Computed properties of Ge8S3Se2Te3 (C2/m)

The starting structure is that of Pb4S3Se (R-3m), with half of the S replaced by Te and Pb replaced by Ge in one ordered arrangement.

How was it computed?
We optimised the atoms and lattice with plane-wave r2SCAN in VASP, keeping the symmetry. We then ran the hybrid HSE06@PBE (GPAW) on the result. For comparison we relaxed it with PBE (GPAW).

Computing times, on virtual CPUs of a shared server
Method | k-points | One run
r2SCAN (VASP) | 6×4×6 | not given
r2SCAN (GPAW) | 6×4×6 | 10 min on 8 CPUs
PBE (GPAW) | 6×4×6 | 3.2 min on 4 CPUs
TASK (GPAW) | 6×4×6 | 13 min on 8 CPUs
HSE06@PBE (GPAW) | 3×2×3 | 5 min on 4 CPUs
PBE0 (VASP) | 3×2×3 | not given
One run is the wall time to compute the 16-atom cell from scratch, at fixed geometry with those k-points, plus any analysis of its bands, orbitals and charges, which differs between methods.

A machine-learned potential finds that this structure, once disturbed, distorts and gains at least 25 meV per atom. Spin-orbit coupling is left out of the properties listed below, though the crystal holds Te. The formation energy's elemental references include the S8 molecule.

Where are the atoms?
data_Ge8S3Se2Te3
_symmetry_space_group_name_H-M 'C2/m'
_symmetry_Int_Tables_number 12
_cell_length_a 26.826
_cell_length_b 4.018
_cell_length_c 7.066
_cell_angle_alpha 90
_cell_angle_beta 95.96
_cell_angle_gamma 90
loop_
_atom_site_label
_atom_site_fract_x
_atom_site_fract_y
_atom_site_fract_z
S1 0.1268 0 0.8547
S2 0 0.5 0
Ge1 0.0532 0 0.1761
Ge2 0.6963 0 0.0559
Ge3 0.4297 0 0.2928
Ge4 0.1787 0 0.5975
Se1 0.248 0 0.2325
Te1 0.6229 0 0.3736
Te2 0 0 0.5

What does the calculation predict?
Property | Method and value
Band gap (eV) | r2SCAN gives 0.22, HSE06@PBE gives 0.48, PBE gives 0.20
Formation energy (eV/atom) | r2SCAN gives −0.067, PBE gives −0.143
Volume per atom (Å³) | r2SCAN gives 23.67, PBE gives 23.55

The hybrid PBE0 in the program VASP disagrees on the band gap, giving 0.93 eV.

What is known of its stability?
At 0 K, the machine-learned potential SevenNet-l3i5 finds it unstable, with imaginary vibration at the zone centre (down to 99i cm⁻¹).